Computed properties of Co5PdCu2 (R3m)

This crystal was built from Co5PdNi2 (R3m; itself made from Co by substitution) by replacing Ni by Cu.

How was it computed?
Structure relaxed by r2SCAN in a DFT program. Relaxed separately: PBEsol and the machine-learned potential SevenNet-l3i5.

Computing times, on virtual CPUs of a shared AMD EPYC server
Method | k-points | One run
r2SCAN | 17×17×17 | 3 min on 12 CPUs
PBEsol | 17×17×17 | 2.8 min on 8 CPUs
SevenNet-l3i5 | n/a | under 1 s on 1 CPU
One run is the wall time to compute the 8-atom cell from scratch, at fixed geometry with those k-points, plus any analysis of its bands, orbitals and charges, which differs between methods.

r2SCAN tends to overstate a metal's moments. The density of states is a broadened average over interpolated bands, and can be 20% or more from the value at the Fermi level itself. Bulk Co5PdCu2 was computed with parallel spins. At its relaxed geometry under PBEsol, the lower of two antiparallel starts ends within 15 meV per magnetic atom, so the true order is left open.

Where are the atoms?
The crystal is trigonal (R3m). Its primitive cell in extended XYZ format, in Å:
8
Lattice="-2.5451 0 0 1.2726 -2.2041 0 1.2726 0.7347 16.5299" pbc="T T T"
Co 0 0 0.113
Co -1.273 -0.735 2.082
Co 0 -1.469 4.095
Co 0 0 6.109
Co -1.273 -0.735 8.07
Cu 0 0 12.523
Cu 1.273 -0.735 14.57
Pd 0 -1.469 10.293

What does the calculation predict?
Property | r2SCAN | PBEsol | SevenNet-l3i5
Formation energy (eV/atom) | 0.038 | 0.066 | 0.019
Spin moment per atom (μB) | 1.18 | 1.05 | n/a
Volume per atom (Å³) | 11.59 | 11.27 | 11.81
Bulk modulus (GPa) | n/a | n/a | 192
Density of states at E_F (states/eV per atom) | 0.66 | 0.90 | n/a

It has no band gap in r2SCAN, and the states at the Fermi level are mainly Co d.

What is known of its stability?
At 0 K, SevenNet-l3i5 finds no imaginary vibration at the zone centre. In r2SCAN it is unstable against its elements.